Relaxed structures: ThFe2

Hydrostatic pressure was applied to ThFe2. The atoms and the lattice relaxed at each pressure.

ThFe2 (Fd-3m), spin-polarized, relaxed in r2SCAN+rVV10:
{"group": "Fd-3m", "origin": 2, "cell": {"a": 7.437}, "sites": [["Fe", "16d", 0, 0, 0.5], ["Th", "8a", 0.125, 0.125, 0.125]]}

ThFe2 (Fd-3m), at 3 GPa, spin-polarized, relaxed in r2SCAN:
{"group": "Fd-3m", "origin": 2, "cell": {"a": 7.405}, "sites": [["Fe", "16d", 0, 0, 0.5], ["Th", "8a", 0.125, 0.125, 0.125]]}

ThFe2 (Fd-3m), at 3 GPa, spin-polarized, relaxed in PBEsol:
{"group": "Fd-3m", "origin": 2, "cell": {"a": 7.183}, "sites": [["Fe", "16d", 0, 0, 0.5], ["Th", "8a", 0.125, 0.125, 0.125]]}

ThFe2 (Fd-3m), at 3 GPa, spin-polarized, relaxed in r2SCAN+rVV10:
{"group": "Fd-3m", "origin": 2, "cell": {"a": 7.367}, "sites": [["Fe", "16d", 0, 0, 0.5], ["Th", "8a", 0.125, 0.125, 0.125]]}

ThFe2 (Fd-3m), at 6 GPa, spin-polarized, relaxed in r2SCAN:
{"group": "Fd-3m", "origin": 2, "cell": {"a": 7.339}, "sites": [["Fe", "16d", 0, 0, 0.5], ["Th", "8a", 0.125, 0.125, 0.125]]}

ThFe2 (Fd-3m), at 6 GPa, spin-polarized, relaxed in PBEsol:
{"group": "Fd-3m", "origin": 2, "cell": {"a": 7.13}, "sites": [["Fe", "16d", 0, 0, 0.5], ["Th", "8a", 0.125, 0.125, 0.125]]}

ThFe2 (Fd-3m), at 6 GPa, spin-polarized, relaxed in r2SCAN+rVV10:
{"group": "Fd-3m", "origin": 2, "cell": {"a": 7.305}, "sites": [["Fe", "16d", 0, 0, 0.5], ["Th", "8a", 0.125, 0.125, 0.125]]}

ThFe2 (Fd-3m), at 9 GPa, spin-polarized, relaxed in r2SCAN:
{"group": "Fd-3m", "origin": 2, "cell": {"a": 7.282}, "sites": [["Fe", "16d", 0, 0, 0.5], ["Th", "8a", 0.125, 0.125, 0.125]]}

ThFe2 (Fd-3m), at 9 GPa, spin-polarized, relaxed in PBEsol:
{"group": "Fd-3m", "origin": 2, "cell": {"a": 7.084}, "sites": [["Fe", "16d", 0, 0, 0.5], ["Th", "8a", 0.125, 0.125, 0.125]]}

ThFe2 (Fd-3m), at 9 GPa, spin-polarized, relaxed in r2SCAN+rVV10:
{"group": "Fd-3m", "origin": 2, "cell": {"a": 7.251}, "sites": [["Fe", "16d", 0, 0, 0.5], ["Th", "8a", 0.125, 0.125, 0.125]]}

ThFe2 (Fd-3m), at 12 GPa, spin-polarized, relaxed in r2SCAN:
{"group": "Fd-3m", "origin": 2, "cell": {"a": 7.231}, "sites": [["Fe", "16d", 0, 0, 0.5], ["Th", "8a", 0.125, 0.125, 0.125]]}

ThFe2 (Fd-3m), at 12 GPa, spin-polarized, relaxed in PBEsol:
{"group": "Fd-3m", "origin": 2, "cell": {"a": 7.044}, "sites": [["Fe", "16d", 0, 0, 0.5], ["Th", "8a", 0.125, 0.125, 0.125]]}

ThFe2 (Fd-3m), at 12 GPa, spin-polarized, relaxed in r2SCAN+rVV10:
{"group": "Fd-3m", "origin": 2, "cell": {"a": 7.203}, "sites": [["Fe", "16d", 0, 0, 0.5], ["Th", "8a", 0.125, 0.125, 0.125]]}
